Relaxed structures: LaTi2SbO6

Hydrostatic pressure was applied to LaTi2SbO6. The atoms and the lattice relaxed at each pressure.

LaTi2SbO6 (Cm), at 4 GPa, relaxed in PBEsol (GPAW):
{"group": "Cm", "cell": {"a": 5.671, "b": 5.412, "c": 7.816, "beta": 96.05}, "sites": [["La", "2a", 0.0427, 0.5, 0.2605], ["O", "2a", 0.0113, 0, 0.786], ["O", "2a", 0.0672, 0, 0.285], ["O", "4b", 0.2735, 0.2518, 0.0551], ["O", "4b", 0.3781, 0.2266, 0.5141], ["Sb", "2a", 0.0119, 0.5, 0.7388], ["Ti", "2a", 0.0187, 0, 0.0239], ["Ti", "2a", 0.0907, 0, 0.5401]]}

LaTi2SbO6 (Cm), at 8 GPa, relaxed in PBEsol (GPAW):
{"group": "Cm", "cell": {"a": 5.643, "b": 5.354, "c": 7.75, "beta": 96.49}, "sites": [["La", "2a", 0.0509, 0.5, 0.2643], ["O", "2a", 0.0136, 0, 0.7838], ["O", "2a", 0.0624, 0, 0.2842], ["O", "4b", 0.2723, 0.2517, 0.0535], ["O", "4b", 0.3722, 0.2287, 0.5128], ["Sb", "2a", 0.0183, 0.5, 0.7422], ["Ti", "2a", 0.0192, 0, 0.0245], ["Ti", "2a", 0.0923, 0, 0.5411]]}

LaTi2SbO6 (Cm), at 16 GPa, relaxed in PBEsol (GPAW):
{"group": "Cm", "cell": {"a": 5.602, "b": 5.256, "c": 7.644, "beta": 97.34}, "sites": [["La", "2a", 0.0576, 0.5, 0.27], ["O", "2a", 0.0211, 0, 0.7811], ["O", "2a", 0.0584, 0, 0.2826], ["O", "4b", 0.2665, 0.2529, 0.0502], ["O", "4b", 0.3666, 0.2323, 0.5111], ["Sb", "2a", 0.03, 0.5, 0.7505], ["Ti", "2a", 0.0156, 0, 0.024], ["Ti", "2a", 0.0967, 0, 0.542]]}
